Relaxed structures: InGaSSe

In a sheet of InGaSSe, a fraction x of the Se atoms was replaced by Te. Every composition used one cell of 12 atoms with 3 of these sites, and the atoms and the in-plane lattice relaxed.

A sheet of In3Ga3S3TeSe2, relaxed in PBEsol:
12
Lattice="0 6.6559 0 -5.7642 -3.3279 0 0 0 18.0873" pbc="T T F"
S -1.921 1.109 6.54
S 0 4.437 6.54
S -3.843 -2.219 6.598
In -3.843 0.021 7.743
In -0.018 -0.01 7.743
In -1.904 3.318 7.743
Ga -0.067 -0.039 10.351
Ga -3.843 0.077 10.351
Ga -1.854 3.289 10.351
Se -1.921 1.109 11.506
Se 0 4.437 11.506
Te -3.843 -2.219 11.681

A sheet of In3Ga3S3Te2Se, relaxed in PBEsol:
12
Lattice="0 6.7526 0 -5.8479 -3.3763 0 0 0 18.1527" pbc="T T F"
S -3.899 -2.251 6.625
S -1.949 1.125 6.625
S 0 4.502 6.562
In -3.918 0.011 7.755
In -1.93 3.387 7.755
In 0 6.731 7.755
Ga -3.972 0.042 10.362
Ga -1.876 3.419 10.362
Ga 0 6.668 10.362
Se 0 4.502 11.521
Te -3.899 -2.251 11.682
Te -1.949 1.125 11.682

A sheet of InGaSTe, relaxed in PBEsol:
12
Lattice="0 6.8519 0 -5.934 -3.426 0 0 0 18.218" pbc="T T F"
S -3.956 -2.284 6.65
S -1.978 1.142 6.65
S 0 4.568 6.65
In -3.956 0 7.766
In 0 0 7.766
In -1.978 3.426 7.766
Ga -3.956 0 10.373
Ga 0 0 10.373
Ga -1.978 3.426 10.373
Te -3.956 -2.284 11.691
Te -1.978 1.142 11.691
Te 0 4.568 11.691
